Computed properties of MgBa6Sc (P-6m2)

MgBa6Sc was built from NaBa6Sc (P-6m2; itself made from Ba3Sr by substitution) by replacing Na by Mg.

Method
The geometry is from PBE (VASP, 520 eV cutoff) under symmetry constraints. Values from the machine-learned potential PET-MAD-S 1.6 follow a separate relaxation.

Computing times, on virtual CPUs of a shared server
Method | k-points | One run
PBE (VASP) | 5×5×6 | 2.5 min on 4 CPUs
PET-MAD-S 1.6 | n/a | under 1 s on 1 CPU
One run is the wall time to compute the 8-atom cell from scratch, at fixed geometry with those k-points, plus any analysis of its bands, orbitals and charges, which differs between methods.

A machine-learned potential finds that this structure, once disturbed, distorts and gains at least 6 meV per atom. The density of states is a broadened average over interpolated bands, and can be 20% or more from the value at the Fermi level itself.

Structure
The crystal is hexagonal (P-6m2). Its primitive cell in extended XYZ format, in Å:
8
Lattice="8.3189 0 0 -4.1595 7.2044 0 0 0 6.6379" pbc="T T T"
Mg 0 4.803 3.319
Sc 4.159 2.401 0
Ba 2.158 1.246 3.319
Ba 6.161 1.246 3.319
Ba 4.159 4.713 3.319
Ba 2.01 5.963 0
Ba -2.01 5.963 0
Ba 0 2.482 0

Stability
At 0 K, PET-MAD-S 1.6 finds a vibration that is very soft or unstable. In PBE it is unstable against its elements.

Properties
Formation energy (eV/atom): PBE gives 0.173, PET-MAD-S 1.6 gives 0.183
Volume per atom (Å³): PBE gives 49.73, PET-MAD-S 1.6 gives 49.07
Density of states at E_F (states/eV per atom): PBE gives 2.00

It has no band gap in PBE, and the states at the Fermi level are mainly Ba d and Sc d.